Relaxed structures from a DFT study of Zr on Ge's site in GeO2 (P42/mnm)

They can include metastable forms and reference structures, such as a clean host or a free molecule. Learned potentials proposed many of the starting structures, and made any amorphous part.

A periodic cell (Ge31O64Zr, charge +2), relaxed in HSE06:
96
Lattice="0 8.8233 -5.7402 8.8233 0 -5.7402 -8.8233 0 -5.7402" pbc="T T T"
O 1.03 8.327 -15.869
O 1.319 5.841 -14.409
O -1.289 7.451 -14.388
O 0.876 3.484 -12.934
O -0.827 5.246 -12.918
Ge -2.172 6.632 -12.923
Ge 2.2 6.621 -12.935
O 5.294 7.93 -12.921
O -3.535 7.986 -12.928
O 0.856 7.981 -12.915
O 2.934 2.927 -11.472
O -1.286 2.989 -11.489
Ge 0.031 4.39 -11.483
Ge 4.375 4.399 -11.479
O 1.354 5.737 -11.503
O -3.042 5.767 -11.5
O -5.732 7.482 -11.496
O -1.325 7.467 -11.493
O 3.071 7.451 -11.498
Ge 4.426 8.781 -11.485
O 1.386 0.713 -10.903
O 5.196 3.532 -10.053
O -3.557 3.571 -10.091
O -0.842 5.236 -10.061
O 3.507 5.234 -10.058
O -5.232 5.269 -10.053
Ge -6.495 6.581 -10.071
Ge -2.177 6.617 -10.065
Ge 2.204 6.602 -10.062
O 0.875 7.951 -10.092
Ge -2.263 2.278 -9.998
O 0.849 3.462 -10.045
Ge 6.554 6.526 -10.029
O 5.281 7.94 -10.039
O -3.535 7.952 -10.045
Ge 2.25 2.165 -9.919
O -0.951 0.956 -9.796
O -5.706 3.097 -8.702
O 7.407 3.172 -8.663
Ge 0.037 8.79 -8.69
O -3.136 1.399 -8.585
O 5.751 1.382 -8.624
O -1.408 3.13 -8.571
O 3.07 3.074 -8.563
Ge -4.381 4.42 -8.617
Ge 0.01 4.399 -8.609
Ge 4.378 4.429 -8.613
O -3.063 5.722 -8.643
O 5.751 5.744 -8.584
O 1.34 5.756 -8.627
O -5.743 7.478 -8.618
O -1.355 7.451 -8.615
O 3.056 7.479 -8.632
Ge 4.409 8.815 -8.617
Ge -0.036 0.084 -8.499
O 1.36 1.366 -8.494
Ge -6.489 2.284 -7.324
O -5.316 0.843 -7.16
O 3.615 0.87 -7.15
Ge -2.236 2.225 -7.157
Ge 6.576 2.309 -7.239
O -3.629 3.523 -7.162
O 0.868 3.575 -7.156
O 5.243 3.569 -7.167
O -5.325 5.216 -7.194
O -0.852 5.267 -7.18
O 3.53 5.295 -7.184
Ge -2.246 6.518 -7.207
Ge 2.146 6.679 -7.195
O 0.807 8.005 -7.222
O -0.894 0.881 -7.112
Ge 2.231 2.224 -7.125
Zr 8.313 0.184 -5.821
O 5.971 1.22 -5.762
Ge 4.409 4.463 -5.771
O -3.127 5.7 -5.752
Ge -4.385 0 -5.729
Ge -0.002 0.008 -5.736
O 1.365 1.344 -5.737
O -3.079 1.357 -5.736
O -1.376 3.089 -5.74
O 3.079 3.091 -5.734
Ge -0.001 4.422 -5.741
O 1.324 5.843 -5.717
O -1.432 7.311 -5.733
O -5.201 0.874 -4.261
O -0.841 0.866 -4.334
O 3.606 0.869 -4.337
Ge -2.211 2.216 -4.319
Ge 2.218 2.2 -4.349
O 0.871 3.568 -4.311
O -0.865 5.27 -4.317
Ge -4.364 0.001 -2.857
O 1.423 1.345 -2.899
Ge -0.002 4.42 -2.894
O -0.846 1.059 -1.748

A periodic cell (Ge31O64Zr, charge +2), relaxed in DD-RSH-CAM:
96
Lattice="0 8.8233 -5.7402 8.8233 0 -5.7402 -8.8233 0 -5.7402" pbc="T T T"
O 1.026 8.347 -15.829
O -1.31 7.458 -14.377
O 0.878 3.498 -12.939
O -0.821 5.241 -12.925
Ge -2.175 6.632 -12.924
Ge 2.198 6.621 -12.938
O 5.284 7.935 -12.925
O -3.55 7.988 -12.925
O 0.847 7.991 -12.917
O -1.295 2.994 -11.495
Ge 0.03 4.39 -11.485
Ge 4.395 4.418 -11.479
O 1.354 5.743 -11.505
O -3.033 5.767 -11.501
O 3.063 7.445 -11.501
O -5.742 7.484 -11.493
O -1.332 7.463 -11.494
Ge 4.419 8.778 -11.487
O 1.374 0.708 -10.856
O 5.197 3.547 -10.054
O -3.551 3.573 -10.088
O -0.835 5.232 -10.06
O 3.515 5.232 -10.061
O -5.217 5.256 -10.061
Ge -6.474 6.558 -10.071
Ge -2.178 6.619 -10.068
Ge 2.204 6.599 -10.063
O 0.872 7.958 -10.093
Ge -2.259 2.275 -9.996
O 0.847 3.471 -10.043
Ge 6.555 6.533 -10.027
O 5.268 7.942 -10.04
O -3.541 7.958 -10.049
Ge 2.25 2.164 -9.912
O -0.96 0.952 -9.794
O -5.703 3.101 -8.705
O 7.419 3.147 -8.666
O -7.486 5.833 -8.668
Ge 0.035 8.792 -8.698
O -3.13 1.4 -8.581
O 5.749 1.387 -8.631
O -1.406 3.12 -8.569
O 3.071 3.07 -8.562
Ge -4.375 4.42 -8.616
Ge 0.008 4.401 -8.608
Ge 4.379 4.428 -8.614
O -3.062 5.727 -8.639
O 5.755 5.749 -8.591
O 1.349 5.756 -8.628
O -1.363 7.441 -8.623
O -5.739 7.46 -8.621
O 3.056 7.468 -8.632
Ge 4.408 8.815 -8.617
Ge -0.042 0.101 -8.494
O 1.356 1.389 -8.483
Ge -6.48 2.296 -7.333
O -5.309 0.847 -7.168
O 3.61 0.854 -7.152
Ge -2.24 2.227 -7.156
Ge 6.578 2.302 -7.243
O -3.626 3.534 -7.16
O 0.86 3.588 -7.151
O 5.252 3.572 -7.174
O -5.311 5.215 -7.191
O -0.854 5.265 -7.179
O 3.547 5.282 -7.181
Ge -2.248 6.523 -7.207
Ge 2.151 6.678 -7.197
O 0.815 8.005 -7.248
O -0.889 0.881 -7.107
Ge 2.228 2.227 -7.123
Zr 8.33 0.163 -5.815
O 5.953 1.247 -5.762
Ge 4.425 4.451 -5.774
O -3.119 5.705 -5.75
Ge -4.391 0.003 -5.731
Ge 0 0.003 -5.736
O -3.079 1.361 -5.736
O 1.368 1.354 -5.735
O -5.904 2.907 -5.732
O -1.384 3.083 -5.739
O 3.081 3.08 -5.736
Ge -0.007 4.425 -5.741
O 1.334 5.85 -5.72
O -1.454 7.312 -5.733
Ge 2.219 2.201 -4.351
O -5.204 0.866 -4.258
O -0.837 0.854 -4.339
O 3.602 0.855 -4.336
Ge -2.214 2.215 -4.321
O 0.866 3.579 -4.318
O -0.863 5.269 -4.316
Ge -4.367 0 -2.86
O 1.425 1.366 -2.902
Ge -0.004 4.417 -2.896
O -0.864 1.028 -1.75

A periodic cell (Ge31O64Zr), relaxed in DD-RSH-CAM:
96
Lattice="0 8.8233 -5.7402 8.8233 0 -5.7402 -8.8233 0 -5.7402" pbc="T T T"
O 0.897 7.925 -15.636
O -1.369 7.459 -14.343
O 0.855 3.558 -12.921
O -0.854 5.26 -12.912
Ge -2.206 6.619 -12.912
Ge 2.214 6.609 -12.914
O -3.567 7.971 -12.911
O 0.855 7.968 -12.89
O 5.266 7.97 -12.921
O -1.34 3.032 -11.484
Ge 0.003 4.407 -11.483
O -3.06 5.763 -11.482
O 1.362 5.758 -11.482
O -5.798 7.488 -11.483
O -1.357 7.469 -11.482
O 3.066 7.462 -11.482
Ge 4.416 8.821 -11.483
O -3.562 3.562 -10.053
O -5.261 5.262 -10.054
O -0.854 5.258 -10.054
Ge -2.206 6.619 -10.053
Ge 2.214 6.61 -10.05
O -3.567 7.97 -10.054
O 0.855 7.969 -10.075
Ge -2.22 2.221 -10.022
Ge 2.244 2.247 -10.039
O 0.853 3.558 -10.044
O 5.262 3.562 -10.042
O 3.561 5.263 -10.042
Ge -6.6 6.601 -10.019
Ge 6.577 6.58 -10.038
O 5.265 7.97 -10.044
O -0.896 0.897 -9.902
Ge -0.002 0.002 -8.551
O -3.089 1.372 -8.596
O 1.366 1.368 -8.604
O 5.733 1.372 -8.63
O -5.755 3.07 -8.625
O -1.373 3.09 -8.596
O 3.068 3.071 -8.6
O 7.452 3.091 -8.63
Ge -4.412 4.412 -8.61
Ge -0.001 4.412 -8.612
Ge 4.412 4.412 -8.615
O -7.45 5.733 -8.595
O 1.373 5.733 -8.63
O -3.069 5.754 -8.625
O 5.754 5.755 -8.599
O -5.734 7.451 -8.595
O -1.368 7.458 -8.622
O 3.09 7.452 -8.629
O 0.897 7.925 -7.329
O -5.266 0.856 -7.181
O -0.856 0.857 -7.15
O 3.565 0.854 -7.172
Ge -6.579 2.247 -7.186
Ge -2.216 2.216 -7.174
Ge 2.205 2.206 -7.172
Ge 6.603 2.221 -7.205
O -3.562 3.561 -7.183
O 0.853 3.567 -7.171
O 5.262 3.561 -7.172
O -5.262 5.263 -7.183
O -0.854 5.268 -7.181
O 3.561 5.262 -7.172
Ge -2.246 6.58 -7.187
Ge 2.223 6.601 -7.205
Ge -4.417 0.006 -5.742
Ge 0 0.001 -5.743
O 5.792 1.34 -5.743
O -7.385 1.439 -5.742
O -3.067 1.363 -5.742
O 1.356 1.356 -5.743
O -5.725 3.099 -5.742
O -1.363 3.068 -5.742
O 3.06 3.062 -5.742
Ge -4.412 4.413 -5.742
Ge -0.005 4.417 -5.742
Ge 4.412 4.411 -5.743
O -3.098 5.726 -5.743
O 1.337 5.796 -5.742
O -1.44 7.385 -5.742
Zr 0.007 8.818 -5.743
O -5.267 0.855 -4.303
O -0.856 0.857 -4.335
O 3.565 0.854 -4.313
Ge -2.215 2.216 -4.31
Ge 2.204 2.205 -4.313
O 0.853 3.567 -4.313
O -0.855 5.267 -4.303
Ge -4.412 0.001 -2.872
Ge -0.002 0.002 -2.933
Ge 4.412 0.001 -2.872
O 1.367 1.368 -2.88
Ge 0 4.412 -2.872
O -0.896 0.897 -1.582

A periodic cell (Ge31O64Zr, charge +1, atomic moments summing to 0.8 μB), relaxed in DD-RSH-CAM:
96
Lattice="0 8.8233 -5.7402 8.8233 0 -5.7402 -8.8233 0 -5.7402" pbc="T T T"
O 0.902 7.921 -15.576
O -1.367 7.492 -14.354
Ge 0.052 8.769 -14.219
O 0.846 3.558 -12.916
O -0.855 5.266 -12.917
Ge -2.21 6.625 -12.91
Ge 2.23 6.59 -12.901
O -3.575 7.973 -12.914
O 5.264 7.976 -12.915
O 0.878 7.943 -12.849
O 1.412 1.432 -11.469
O -1.348 3.033 -11.471
Ge 0.001 4.416 -11.482
O 1.366 5.747 -11.477
O -3.069 5.761 -11.486
O 7.389 7.406 -11.469
O -5.85 7.522 -11.488
O -1.364 7.471 -11.483
O 3.074 7.454 -11.477
Ge -0.001 8.822 -11.468
Ge 4.405 8.819 -11.482
O -3.592 3.59 -10.051
O -5.269 5.265 -10.067
O -0.861 5.257 -10.052
Ge -2.215 6.622 -10.055
Ge 2.216 6.604 -10.056
O -3.584 7.969 -10.062
O 0.848 7.974 -10.076
Ge -2.31 2.307 -10.045
Ge 2.244 2.252 -10.041
O 0.847 3.551 -10.048
O 5.268 3.553 -10.044
O 3.571 5.248 -10.043
Ge -6.579 6.577 -10.011
Ge 6.568 6.576 -10.04
O 5.27 7.974 -10.048
O -0.893 0.888 -9.924
O -3.066 1.362 -8.623
O 1.328 1.365 -8.613
O -5.761 3.081 -8.629
O -1.365 3.063 -8.623
O 3.06 3.063 -8.597
Ge -4.433 4.429 -8.601
Ge 0.002 4.418 -8.618
Ge 4.424 4.396 -8.62
O -7.447 5.73 -8.59
O 1.389 5.714 -8.64
O -3.084 5.758 -8.629
O 5.757 5.76 -8.596
O -5.732 7.443 -8.589
O 3.109 7.43 -8.639
O -1.383 7.469 -8.627
Ge 4.403 8.818 -8.618
O 0.931 7.893 -7.436
O -0.847 0.843 -7.152
O -5.274 0.861 -7.189
O 3.554 0.852 -7.177
Ge -2.215 2.212 -7.181
Ge 2.196 2.208 -7.169
Ge 6.634 2.186 -7.197
Ge -6.595 2.252 -7.193
O -3.562 3.559 -7.195
O 0.849 3.575 -7.173
O 5.267 3.553 -7.176
O -5.262 5.258 -7.174
O -0.865 5.271 -7.189
O 3.565 5.254 -7.177
Ge -2.256 6.591 -7.194
Ge 2.257 6.564 -7.224
O -3.07 1.361 -5.752
O -1.364 3.067 -5.752
Ge 4.409 4.412 -5.761
Zr 0.192 8.627 -5.819
Ge -4.421 0.017 -5.747
O 5.787 1.345 -5.731
O 1.349 1.361 -5.743
O -5.733 3.088 -5.749
O 3.059 3.066 -5.745
Ge -4.407 4.403 -5.741
Ge -0.021 4.419 -5.747
O -3.092 5.73 -5.749
O 1.296 5.851 -5.748
O -5.273 0.86 -4.302
O -0.87 0.867 -4.342
O 3.562 0.856 -4.312
Ge -2.222 2.219 -4.316
Ge 2.199 2.213 -4.315
O 0.852 3.582 -4.322
O -0.865 5.269 -4.302
Ge -0.028 0.025 -2.953
Ge -4.412 0.002 -2.873
O -3.072 1.358 -2.885
O 1.351 1.381 -2.887
O -1.36 3.069 -2.885
Ge -0.005 4.409 -2.873
O -0.863 0.859 -1.527
